Crystal record: GdPm4Al15 (R-3m)

The starting structure is that of Er4GdAl15 (R-3m), with Er replaced by Pm.

Method
VASP relaxed the atoms and the lattice in PBE+U, with PBE PAW potentials (Al, Pm_3, Gd), a 520 eV cutoff, Gaussian smearing of 0.1 eV, U = 6 eV on Gd f and 5×5×5 k-points along the computed cell's own vectors. The spins are collinear and spin–orbit coupling is left out, so no moment has an orbital part. An atom's moment is the part within a sphere round it, so the atoms' moments needn't add up to the cell's.

Computing times, on virtual CPUs of a shared server
Method | k-points | Work | Runs | Total CPU time
PBE+U (VASP) | 5×5×5 | 1 cell of 20 atoms, relaxed | 2 | 98 min
A total includes any relaxation, mostly from another method's geometry, and further runs for band edges, spin states, other properties or references, whose cells and meshes can differ.

The 4f electrons of Pm are frozen in the core, as in Pm³⁺, so no computed moment includes theirs. By Hund's rules the free ion has 2.4 μB, from spin and orbit together, and a crystal's field can lower that. The PBE+U formation energy is against the pure elements, each relaxed by the same method, and has no fitted corrections. In a test on known compounds, such values lay typically 0.05 eV per atom from measured enthalpies, and over 0.18 in one case of ten. It doesn't show whether the crystal is stable against other compounds.

Structure
The crystal is trigonal (R-3m). Its 20-atom cell in fractional coordinates:
a, b, c = 6.227, 6.227, 12.633 Å; α, β, γ = 104.27°, 104.27°, 60°
Al 0 0.5 0
Al 0.5 0.5 0
Al 0.5 0 0
Al 0.6377 0.1264 0.4018
Al 0.1264 0.6377 0.4018
Al 0.6377 0.6377 0.4018
Al 0.3623 0.8736 0.5982
Al 0.8736 0.3623 0.5982
Al 0.3623 0.3623 0.5982
Al 0.8784 0.4398 0.1967
Al 0.4398 0.8784 0.1967
Al 0.8784 0.8784 0.1967
Al 0.1216 0.5602 0.8033
Al 0.5602 0.1216 0.8033
Al 0.1216 0.1216 0.8033
Pm 0.13 0.13 0.39
Pm 0.87 0.87 0.61
Pm 0.4002 0.4002 0.2007
Pm 0.5998 0.5998 0.7993
Gd 0 0 0

Spin moments in μB, without the 4f electrons of Pm, in the same order of atoms:
PBE+U: 0.00 0.00 0.00 0.00 0.00 0.00 0.00 0.00 0.00 0.00 0.00 0.00 0.00 0.00 0.00 0.00 0.00 −0.01 −0.01 6.92

Results
Net spin moment of the 20-atom cell, without the 4f electrons of Pm: PBE+U gives 7.08 μB
Formation energy: PBE+U gives −0.408 eV/atom
Volume: PBE+U gives 20.33 Å³ per atom

In PBE+U the state given has parallel spins, and no gap or one of under 0.1 eV. Its spins started with sizes of 7 μB on Gd. The crystal was relaxed from a start with parallel spins. No other order was tried, so the true one is left open. The relaxation kept the symmetry of the atoms and their starting spins. Any distortions of under 0.02 Å were then averaged out.